Relaxed structures: Sn2Ge2SSe7

One point defect at a time was put into Sn2Ge2SSe7: S-on-Se antisite (site 4 of 7); Se vacancy (site 6 of 7). The perfect cell has 36 atoms. Its lattice was held, and the atoms relaxed.

Sn2Ge2SSe7 (P3m1), relaxed in r2SCAN+D3(BJ) (VASP):
{"group": "P3m1", "cell": {"a": 3.692, "c": 24.511}, "sites": [["Ge", "1c", "2/3", "1/3", 0.5066], ["Ge", "1c", "2/3", "1/3", 0.7499], ["S", "1a", 0, 0, 0.8037], ["Se", "1a", 0, 0, 0.0584], ["Se", "1a", 0, 0, 0.319], ["Se", "1a", 0, 0, 0.5664], ["Se", "1b", "1/3", "2/3", 0.1869], ["Se", "1b", "1/3", "2/3", 0.4468], ["Se", "1b", "1/3", "2/3", 0.6906], ["Se", "1b", "1/3", "2/3", 0.9264], ["Sn", "1c", "2/3", "1/3", 0.2529], ["Sn", "1c", "2/3", "1/3", 0.9923]]}

Sn2Ge2SSe7 (P3m1), relaxed in rev-vdW-DF2 (VASP):
{"group": "P3m1", "cell": {"a": 3.744, "c": 23.664}, "sites": [["Ge", "1c", "2/3", "1/3", 0.51], ["Ge", "1c", "2/3", "1/3", 0.7473], ["S", "1a", 0, 0, 0.8038], ["Se", "1a", 0, 0, 0.0589], ["Se", "1a", 0, 0, 0.3245], ["Se", "1a", 0, 0, 0.5731], ["Se", "1b", "1/3", "2/3", 0.1857], ["Se", "1b", "1/3", "2/3", 0.4471], ["Se", "1b", "1/3", "2/3", 0.6849], ["Se", "1b", "1/3", "2/3", 0.9202], ["Sn", "1c", "2/3", "1/3", 0.255], ["Sn", "1c", "2/3", "1/3", 0.9894]]}

A neutral S-on-Se antisite (site 4 of 7) in Sn2Ge2SSe7 (P3m1), 36-atom cell, relaxed in r2SCAN+D3(BJ) (VASP):
{"group": "P31m", "cell": {"a": 6.395, "c": 24.511}, "sites": [["Ge", "3c", 0, 0.3328, 0.4945], ["Ge", "3c", 0, 0.3332, 0.2504], ["S", "1a", 0, 0, 0.1965], ["S", "1a", 0, 0, 0.6856], ["S", "2b", "1/3", "2/3", 0.1965], ["Se", "1a", 0, 0, 0.4345], ["Se", "1a", 0, 0, 0.9412], ["Se", "2b", "1/3", "2/3", 0.4348], ["Se", "2b", "1/3", "2/3", 0.6793], ["Se", "2b", "1/3", "2/3", 0.9413], ["Se", "3c", 0, 0.6655, 0.8113], ["Se", "3c", 0, 0.6666, 0.3097], ["Se", "3c", 0, 0.6667, 0.0733], ["Se", "3c", 0, 0.6677, 0.5543], ["Sn", "3c", 0, 0.33, 0.7453], ["Sn", "3c", 0, 0.3333, 0.0074]]}

A neutral S-on-Se antisite (site 4 of 7) in Sn2Ge2SSe7 (P3m1), 36-atom cell, relaxed in rev-vdW-DF2 (VASP):
{"group": "P31m", "cell": {"a": 6.485, "c": 23.664}, "sites": [["Ge", "3c", 0, 0.3334, 0.2529], ["Ge", "3c", 0, 0.3335, 0.4909], ["S", "1a", 0, 0, 0.1964], ["S", "1a", 0, 0, 0.6812], ["S", "2b", "1/3", "2/3", 0.1963], ["Se", "1a", 0, 0, 0.4276], ["Se", "1a", 0, 0, 0.9404], ["Se", "2b", "1/3", "2/3", 0.4279], ["Se", "2b", "1/3", "2/3", 0.6744], ["Se", "2b", "1/3", "2/3", 0.9405], ["Se", "3c", 0, 0.6655, 0.813], ["Se", "3c", 0, 0.6666, 0.3153], ["Se", "3c", 0, 0.6667, 0.0791], ["Se", "3c", 0, 0.6683, 0.5538], ["Sn", "3c", 0, 0.3296, 0.7438], ["Sn", "3c", 0, 0.3333, 0.0099]]}

A neutral Se vacancy (site 6 of 7) in Sn2Ge2SSe7 (P3m1), 36-atom cell, relaxed in r2SCAN+D3(BJ) (VASP):
35
Lattice="0 6.3947 0 -5.538 -3.1974 0 0 0 24.5112" pbc="T T T"
Sn -3.528 2.038 0.425
Sn -0.008 2.337 0.425
Se -3.459 -1.986 1.55
Se -1.702 1.023 1.92
Se -5.512 1.228 1.92
S -5.398 -3.106 4.799
S -3.564 0.067 4.796
S -1.733 3.291 4.796
Ge -5.414 -0.992 6.12
Ge -1.741 -0.995 6.122
Ge -3.575 2.217 6.12
Se -3.587 -2.06 7.583
Se -5.426 1.14 7.565
Se -1.735 1.141 7.565
Se -3.706 0.004 10.645
Se -0.015 0.002 10.646
Se -1.859 3.199 10.645
Ge -1.871 -1.07 12.11
Ge -3.716 2.128 12.11
Ge -0.024 2.128 12.11
Se -3.726 -2.141 13.576
Se -1.882 1.056 13.577
Se -0.035 4.253 13.577
Se -3.885 -0.095 16.737
Se -0.179 -0.093 16.727
Se -2.034 3.094 16.737
Sn -2.037 -1.165 18.339
Sn -3.886 2.034 18.358
Sn -0.191 2.028 18.358
Se -3.886 -2.233 19.984
Se -2.035 0.948 19.968
Se -0.205 4.174 19.968
Se -4.004 0.149 23.061
Se -1.882 2.868 23.061
Sn -1.63 -0.931 24.205

A neutral Se vacancy (site 6 of 7) in Sn2Ge2SSe7 (P3m1), 36-atom cell, relaxed in rev-vdW-DF2 (VASP):
35
Lattice="0 6.485 0 -5.6162 -3.2425 0 0 0 23.6639" pbc="T T T"
Sn -3.593 2.065 0.502
Sn -0.018 2.357 0.502
Se -3.493 -2.006 1.636
Se -1.738 0.99 1.989
Se -0.021 4.501 1.989
S -5.421 -3.119 4.598
S -3.57 0.096 4.589
S -1.711 3.361 4.589
Ge -5.451 -0.981 5.939
Ge -1.72 -0.983 5.935
Ge -3.584 2.271 5.939
Se -3.592 -2.063 7.42
Se -5.467 1.18 7.405
Se -1.72 1.176 7.405
Se -5.59 -3.217 10.12
Se -3.723 0.027 10.119
Se -1.847 3.263 10.119
Ge -5.61 -1.066 11.615
Ge -1.866 -1.067 11.611
Ge -3.737 2.176 11.615
Se -3.755 -2.157 13.101
Se -1.89 1.078 13.104
Se -0.021 4.325 13.104
Se -3.999 -0.12 16.067
Se -0.22 -0.116 16.053
Se -2.113 3.097 16.067
Sn -2.12 -1.213 17.67
Sn -3.996 2.034 17.719
Sn -0.246 2.024 17.719
Se -2.116 0.911 19.34
Se -0.279 4.213 19.34
Se -3.992 -2.294 19.365
Se -4.099 0.154 22.25
Se -1.926 2.875 22.25
Sn -1.698 -0.97 23.377
